Monoclinic Sr3Ni2Sn4O14 from first principles

The starting structure is that of Ba3Fe2Ge4O14 (C2), with Fe replaced by Ni, Ba replaced by Sr, and Ge replaced by Sn.

VASP relaxed the atoms and the lattice in PBE+U, with PBE PAW potentials (O, Ni_pv, Sr_sv, Sn_d), a 520 eV cutoff, Gaussian smearing of 0.05 eV, U = 6.2 eV on Ni d and 3×3×4 k-points along the computed cell's own vectors. r2SCAN was run once at that geometry, with no U, from the same starting spins. The spins are collinear and spin–orbit coupling is left out, so no moment has an orbital part. An atom's moment is the part within a sphere round it, so the atoms' moments needn't add up to the cell's. In a test, such moments on V to Ni lay typically 0.2 to 0.4 μB from measured ordered moments. In a test, a search of spin orders like the one below ended with antiparallel spins for three in four known antiferromagnets, and with parallel ones for seven in eight ferromagnets.

Computing times, on virtual CPUs of a shared Intel Xeon server
Method | k-points | Work | Runs | Total CPU time
PBE+U (VASP) | 3×3×4 | 1 cell of 23 atoms, relaxed | 10 | 5.6 h
r2SCAN (VASP) | 3×3×4 | 1 cell of 23 atoms, fixed geometry | 1 | 92 min
A total includes any relaxation, mostly from another method's geometry, and further runs for band edges, spin states, other properties or references, whose cells and meshes can differ.

A machine-learned potential finds that the relaxed structure, once disturbed, distorts and gains about 6 meV per atom or more. The PBE+U formation energy is against the pure elements, each relaxed by the same method but with no U on Ni. It includes the fitted corrections of Wang et al. (2021) that the Materials Project uses: −0.687 eV for each O and −2.541 eV for each Ni. In a test on known compounds, such values lay typically 0.05 eV per atom from measured enthalpies, and over 0.18 in one case of ten. It doesn't show whether the crystal is stable against other compounds.

The crystal is monoclinic, C2 (No. 5), with a = 14.796 Å, b = 8.584 Å, c = 5.452 Å, β = 92.2°. These and the sites are of the conventional cell, and the computed one has 23 atoms.

Element | Site | Position | Spin moment in PBE+U (μB) | Spin moment in r2SCAN (μB)
O | 4c | 0.0222, 0.1736, 0.7437 | 0.02 | −0.05
O | 4c | 0.4257, 0.3779, 0.3050 | 0.26 | 0.26
O | 4c | 0.1126, 0.9727, 0.1778 | 0.12 | 0.06
O | 4c | 0.1644, 0.4999, 0.8349 | 0.00 | 0.00
O | 4c | 0.1564, 0.2966, 0.3126 | 0.00 | 0.00
O | 4c | 0.0649, 0.6178, 0.3013 | 0.12 | 0.16
O | 4c | 0.2281, 0.0883, 0.6812 | 0.01 | 0.01
Ni | 2a | 0, 0.0002, 0 | −1.42 | −1.02
Ni | 2b | 0, 0.7552, 1/2 | 2.09 | 1.95
Sr | 2a | 0, 0.4150, 0 | 0.00 | 0.00
Sr | 4c | 0.2887, 0.2871, 0.0168 | 0.00 | 0.00
Sn | 4c | 0.1062, 0.0987, 0.4855 | 0.00 | 0.00
Sn | 4c | 0.3365, 0.0022, 0.5211 | 0.00 | 0.00

Property | Method and value
Net spin moment of the 23-atom cell | PBE+U gives 2.00 μB, r2SCAN gives 2.00 μB
Formation energy | PBE+U gives −2.093 eV/atom
Volume | PBE+U gives 15.04 Å³ per atom

In PBE+U the state given has antiparallel spins that don't cancel, and a gap at the computed k-points. Its spins started with sizes of 1 μB on Ni. The crystal was first relaxed from a start with parallel spins, and one other pattern of signs was then tried at that geometry. That lay 18 meV per atom of Ni below the first state, so it was relaxed in its turn and is the one given. The first had parallel spins, with a net moment of 4.00 μB for this cell. An order that wasn't tried may lie lower. The relaxation kept the symmetry of the atoms and their starting spins. Any distortions of under 0.02 Å were then averaged out.